Relaxed structures: Cd2Be3Te5

In Cd2Be3Te5, every Te atom was replaced by O, S or Se. Each began in the structure of Cd2Be3Te5, and the atoms and the lattice relaxed within its symmetry.

Cd2Be3Te5 (I-4m2), relaxed in HSE06 (VASP):
{"group": "I-4m2", "cell": {"a": 4.186, "c": 30.897}, "sites": [["Be", "2b", 0, 0, 0.5], ["Be", "4e", 0, 0, 0.294], ["Cd", "4e", 0, 0, 0.1031], ["Te", "2d", 0, 0.5, 0.75], ["Te", "4f", 0, 0.5, 0.1632], ["Te", "4f", 0, 0.5, 0.543]]}

Cd2Be3O5 (I-4m2), relaxed in PBEsol (VASP):
{"group": "I-4m2", "cell": {"a": 2.925, "c": 23.092}, "sites": [["Be", "2a", 0, 0, 0], ["Be", "4e", 0, 0, 0.2125], ["Cd", "4e", 0, 0, 0.3937], ["O", "2c", 0, 0.5, 0.25], ["O", "4f", 0, 0.5, 0.0368], ["O", "4f", 0, 0.5, 0.6758]]}

Cd2Be3O5 (I-4m2), relaxed in r2SCAN (VASP):
{"group": "I-4m2", "cell": {"a": 2.931, "c": 23.146}, "sites": [["Be", "2b", 0, 0, 0.5], ["Be", "4e", 0, 0, 0.2874], ["Cd", "4e", 0, 0, 0.1064], ["O", "2d", 0, 0.5, 0.75], ["O", "4f", 0, 0.5, 0.1758], ["O", "4f", 0, 0.5, 0.5369]]}

Cd2Be3S5 (I-4m2), relaxed in PBEsol (VASP):
{"group": "I-4m2", "cell": {"a": 3.625, "c": 27.263}, "sites": [["Be", "2b", 0, 0, 0.5], ["Be", "4e", 0, 0, 0.2924], ["Cd", "4e", 0, 0, 0.104], ["S", "2d", 0, 0.5, 0.75], ["S", "4f", 0, 0.5, 0.1667], ["S", "4f", 0, 0.5, 0.5412]]}

Cd2Be3S5 (I-4m2), relaxed in r2SCAN (VASP):
{"group": "I-4m2", "cell": {"a": 3.651, "c": 27.503}, "sites": [["Be", "2b", 0, 0, 0.5], ["Be", "4e", 0, 0, 0.2923], ["Cd", "4e", 0, 0, 0.104], ["S", "2d", 0, 0.5, 0.75], ["S", "4f", 0, 0.5, 0.1666], ["S", "4f", 0, 0.5, 0.5413]]}

Cd2Be3Se5 (I-4m2), relaxed in PBEsol (VASP):
{"group": "I-4m2", "cell": {"a": 3.83, "c": 28.59}, "sites": [["Be", "2b", 0, 0, 0.5], ["Be", "4e", 0, 0, 0.2931], ["Cd", "4e", 0, 0, 0.1036], ["Se", "2d", 0, 0.5, 0.75], ["Se", "4f", 0, 0.5, 0.1653], ["Se", "4f", 0, 0.5, 0.5419]]}

Cd2Be3Se5 (I-4m2), relaxed in r2SCAN (VASP):
{"group": "I-4m2", "cell": {"a": 3.855, "c": 28.82}, "sites": [["Be", "2b", 0, 0, 0.5], ["Be", "4e", 0, 0, 0.293], ["Cd", "4e", 0, 0, 0.1036], ["Se", "2d", 0, 0.5, 0.75], ["Se", "4f", 0, 0.5, 0.1653], ["Se", "4f", 0, 0.5, 0.5419]]}
